Relaxed structures: CrTiCN

Biaxial strain was applied to CrTiCN in the (0001) plane. Positive strain is tensile. The atoms and the rest of the lattice relaxed, so that the only stress is the imposed one.

CrTiCN (R3m), spin-polarized, not the ground state, relaxed in revTPSS (VASP) (doubtful):
{"group": "R3m", "cell": {"a": 3.002, "c": 14.261}, "sites": [["C", "3a", 0, 0, 0.7458], ["Cr", "3a", 0, 0, 0.0033], ["N", "3a", 0, 0, 0.2508], ["Ti", "3a", 0, 0, 0.5002]]}

CrTiCN (R3m), -2% biaxial strain in the (0001) plane, spin-polarized, not the ground state, relaxed in PBEsol (VASP):
{"group": "R3m", "cell": {"a": 2.9, "c": 14.339}, "sites": [["C", "3a", 0, 0, 0.7451], ["Cr", "3a", 0, 0, 0.0045], ["N", "3a", 0, 0, 0.251], ["Ti", "3a", 0, 0, 0.4994]]}

CrTiCN (R3m), -1% biaxial strain in the (0001) plane, spin-polarized, not the ground state, relaxed in PBEsol (VASP):
{"group": "R3m", "cell": {"a": 2.93, "c": 14.26}, "sites": [["C", "3a", 0, 0, 0.2549], ["Cr", "3a", 0, 0, 0.9959], ["N", "3a", 0, 0, 0.749], ["Ti", "3a", 0, 0, 0.5002]]}

CrTiCN (R3m), +1% biaxial strain in the (0001) plane, spin-polarized, not the ground state, relaxed in PBEsol (VASP):
{"group": "R3m", "cell": {"a": 2.989, "c": 14.076}, "sites": [["C", "3a", 0, 0, 0.255], ["Cr", "3a", 0, 0, 0.9966], ["N", "3a", 0, 0, 0.7489], ["Ti", "3a", 0, 0, 0.4994]]}

CrTiCN (R3m), +2% biaxial strain in the (0001) plane, spin-polarized, not the ground state, relaxed in PBEsol (VASP):
{"group": "R3m", "cell": {"a": 3.019, "c": 13.986}, "sites": [["C", "3a", 0, 0, 0.255], ["Cr", "3a", 0, 0, 0.9967], ["N", "3a", 0, 0, 0.749], ["Ti", "3a", 0, 0, 0.4993]]}

CrTiCN (R3m), +2% biaxial strain in the (0001) plane, spin-polarized, not the ground state, relaxed in revTPSS (VASP):
{"group": "R3m", "cell": {"a": 3.062, "c": 14.082}, "sites": [["C", "3a", 0, 0, 0.7458], ["Cr", "3a", 0, 0, 0.0032], ["N", "3a", 0, 0, 0.2507], ["Ti", "3a", 0, 0, 0.5003]]}

CrTiCN (R3m), +2% biaxial strain in the (0001) plane, other dimensions held, spin-polarized, not the ground state, relaxed in PBEsol (VASP):
{"group": "R3m", "cell": {"a": 3.019, "c": 14.174}, "sites": [["C", "3a", 0, 0, 0.255], ["Cr", "3a", 0, 0, 0.9963], ["N", "3a", 0, 0, 0.7493], ["Ti", "3a", 0, 0, 0.4993]]}
